Relaxed structures: CsAcTe2

The amount of Sb in CsAcTe2 was varied, by putting it in place of one Te atom in cells of 28, 16 and 8 atoms. In each cell the atoms and the lattice relaxed.

CsAcTe2 (R-3m), relaxed in r2SCAN:
{"group": "R-3m", "cell": {"a": 4.908, "c": 26.876}, "sites": [["Ac", "3b", 0, 0, 0.5], ["Cs", "3a", 0, 0, 0], ["Te", "6c", 0, 0, 0.2342]]}

CsAcTe2 (R-3m), relaxed in HISS:
{"group": "R-3m", "cell": {"a": 4.894, "c": 26.74}, "sites": [["Ac", "3b", 0, 0, 0.5], ["Cs", "3a", 0, 0, 0], ["Te", "6c", 0, 0, 0.2342]]}

Sb substituting for Te in CsAcTe2 (R-3m), 7.14% Sb, spin-polarized, relaxed in r2SCAN (doubtful: the cells may be in different spin or electronic states, so their differences needn't come from the stated change):
{"group": "R3", "cell": {"a": 13.046, "c": 26.73}, "sites": [["Ac", "3a", 0, 0, 0.786], ["Ac", "9b", 0.046, 0.8083, 0.4524], ["Ac", "9b", 0.1388, 0.4234, 0.7852], ["Cs", "3a", 0, 0, 0.2852], ["Cs", "9b", 0.0497, 0.8081, 0.9531], ["Cs", "9b", 0.1429, 0.4286, 0.2855], ["Sb", "3a", 0, 0, 0.054], ["Te", "3a", 0, 0, 0.5198], ["Te", "9b", 0.0459, 0.8099, 0.718], ["Te", "9b", 0.0472, 0.8117, 0.1855], ["Te", "9b", 0.1431, 0.4313, 0.0514], ["Te", "9b", 0.1457, 0.4285, 0.5205]]}

Sb substituting for Te in CsAcTe2 (R-3m), 7.14% Sb, spin-polarized, relaxed in PBEsol:
{"group": "R3", "cell": {"a": 12.798, "c": 26.356}, "sites": [["Ac", "3a", 0, 0, 0.9285], ["Ac", "9b", 0.0479, 0.2401, 0.5954], ["Ac", "9b", 0.1424, 0.7135, 0.9286], ["Cs", "3a", 0, 0, 0.4288], ["Cs", "9b", 0.0472, 0.2381, 0.0952], ["Cs", "9b", 0.1413, 0.715, 0.4283], ["Sb", "3a", 0, 0, 0.6624], ["Te", "3a", 0, 0, 0.1938], ["Te", "9b", 0.0465, 0.2366, 0.33], ["Te", "9b", 0.0486, 0.2382, 0.8603], ["Te", "9b", 0.143, 0.7133, 0.6633], ["Te", "9b", 0.1433, 0.7136, 0.1942]]}

Sb substituting for Te in CsAcTe2 (R-3m), 7.14% Sb, spin-polarized, relaxed in HSE06 (doubtful: the cells may be in different spin or electronic states, so their differences needn't come from the stated change):
{"group": "R3", "cell": {"a": 13.021, "c": 26.675}, "sites": [["Ac", "3a", 0, 0, 0.6432], ["Ac", "9b", 0.0458, 0.8082, 0.3095], ["Ac", "9b", 0.1385, 0.423, 0.6424], ["Cs", "3a", 0, 0, 0.1422], ["Cs", "9b", 0.0497, 0.8079, 0.8103], ["Cs", "9b", 0.1429, 0.4287, 0.1426], ["Sb", "3a", 0, 0, 0.9114], ["Te", "3a", 0, 0, 0.3767], ["Te", "9b", 0.0458, 0.8099, 0.5754], ["Te", "9b", 0.0473, 0.8118, 0.0424], ["Te", "9b", 0.1431, 0.4314, 0.9088], ["Te", "9b", 0.1458, 0.4285, 0.3775]]}

Sb substituting for Te in CsAcTe2 (R-3m), 7.14% Sb, spin-polarized, relaxed in HISS (doubtful: the cells may be in different spin or electronic states, so their differences needn't come from the stated change):
{"group": "R3", "cell": {"a": 13.013, "c": 26.614}, "sites": [["Ac", "3a", 0, 0, 0.9282], ["Ac", "9b", 0.0488, 0.2436, 0.5957], ["Ac", "9b", 0.1415, 0.7124, 0.9285], ["Cs", "3a", 0, 0, 0.4292], ["Cs", "9b", 0.0476, 0.238, 0.0955], ["Cs", "9b", 0.1408, 0.7165, 0.4279], ["Sb", "3a", 0, 0, 0.6604], ["Te", "3a", 0, 0, 0.1945], ["Te", "9b", 0.0449, 0.2352, 0.3295], ["Te", "9b", 0.0506, 0.2382, 0.8604], ["Te", "9b", 0.1433, 0.7124, 0.6629], ["Te", "9b", 0.1451, 0.714, 0.1955]]}

Sb substituting for Te in CsAcTe2 (R-3m), 12.5% Sb, spin-polarized, relaxed in r2SCAN (doubtful: the cells may be in different spin or electronic states, so their differences needn't come from the stated change):
{"group": "R3m", "cell": {"a": 9.787, "c": 27.115}, "sites": [["Ac", "3a", 0, 0, 0.5002], ["Ac", "9b", 0.0012, 0.5006, 0.5005], ["Cs", "3a", 0, 0, 0.0006], ["Cs", "9b", 0.0026, 0.5013, 0.9994], ["Sb", "3a", 0, 0, 0.7638], ["Te", "3a", 0, 0, 0.2337], ["Te", "9b", 0.0004, 0.5002, 0.2345], ["Te", "9b", 0.1667, 0.3334, 0.0995]]}

Sb substituting for Te in CsAcTe2 (R-3m), 12.5% Sb, spin-polarized, relaxed in PBEsol:
{"group": "R3m", "cell": {"a": 9.639, "c": 26.53}, "sites": [["Ac", "3a", 0, 0, 0.0001], ["Ac", "9b", 0.1668, 0.3337, 0.3332], ["Cs", "3a", 0, 0, 0.4998], ["Cs", "9b", 0.1671, 0.3343, 0.8335], ["Sb", "3a", 0, 0, 0.7353], ["Te", "3a", 0, 0, 0.2653], ["Te", "9b", 0, 0.5, 0.7347], ["Te", "9b", 0.1668, 0.3337, 0.5985]]}

Sb substituting for Te in CsAcTe2 (R-3m), 12.5% Sb, spin-polarized, relaxed in HISS (doubtful: the cells may be in different spin or electronic states, so their differences needn't come from the stated change):
{"group": "R3m", "cell": {"a": 9.753, "c": 27.024}, "sites": [["Ac", "3a", 0, 0, 0.4998], ["Ac", "9b", 0.1671, 0.3341, 0.8326], ["Cs", "3a", 0, 0, 0.9992], ["Cs", "9b", 0.1682, 0.3363, 0.3341], ["Sb", "3a", 0, 0, 0.2371], ["Te", "3a", 0, 0, 0.7663], ["Te", "9b", 0, 0.5, 0.2337], ["Te", "9b", 0.1669, 0.3337, 0.0988]]}

Sb substituting for Te in CsAcTe2 (R-3m), 25% Sb, spin-polarized, relaxed in r2SCAN (doubtful: the cells may be in different spin or electronic states, so their differences needn't come from the stated change):
8
Lattice="4.8572 0 0 2.4286 -4.2065 0 2.4286 1.4022 -18.3654" pbc="T T T"
Cs 4.857 -2.804 -18.264
Te 7.286 -1.402 -15.574
Ac 4.857 0 -13.739
Te 4.857 -2.804 -11.893
Cs 7.286 -1.402 -9.229
Te 4.857 0 -6.541
Ac 4.857 -2.804 -4.694
Sb 2.429 -1.402 -2.71

Sb substituting for Te in CsAcTe2 (R-3m), 25% Sb, spin-polarized, relaxed in PBEsol:
8
Lattice="4.7548 0 0 2.3774 -4.1178 0 2.3774 1.3726 -18.1222" pbc="T T T"
Cs 4.755 -2.745 -18.031
Te 7.132 -1.373 -15.39
Ac 4.755 0 -13.561
Te 4.755 -2.745 -11.716
Cs 7.132 -1.373 -9.117
Te 4.755 0 -6.468
Ac 4.755 -2.745 -4.623
Sb 2.377 -1.373 -2.643

Sb substituting for Te in CsAcTe2 (R-3m), 25% Sb, spin-polarized, relaxed in HSE06 (doubtful: the cells may be in different spin or electronic states, so their differences needn't come from the stated change):
8
Lattice="4.8401 0 0 2.4201 -4.1917 0 2.4201 1.3972 -18.3622" pbc="T T T"
Cs 4.84 -2.794 -18.254
Te 7.26 -1.397 -15.562
Ac 4.84 0 -13.734
Te 4.84 -2.794 -11.895
Cs 7.26 -1.397 -9.233
Te 4.84 0 -6.542
Ac 4.84 -2.794 -4.707
Sb 2.42 -1.397 -2.703

Sb substituting for Te in CsAcTe2 (R-3m), 25% Sb, spin-polarized, relaxed in HISS (doubtful: the cells may be in different spin or electronic states, so their differences needn't come from the stated change):
8
Lattice="4.8357 0 0 2.4179 -4.1879 0 2.4179 1.396 -18.3364" pbc="T T T"
Cs 4.836 -2.792 -18.221
Te 7.254 -1.396 -15.543
Ac 4.836 0 -13.713
Te 4.836 -2.792 -11.871
Cs 7.254 -1.396 -9.221
Te 4.836 0 -6.545
Ac 4.836 -2.792 -4.71
Sb 2.418 -1.396 -2.691
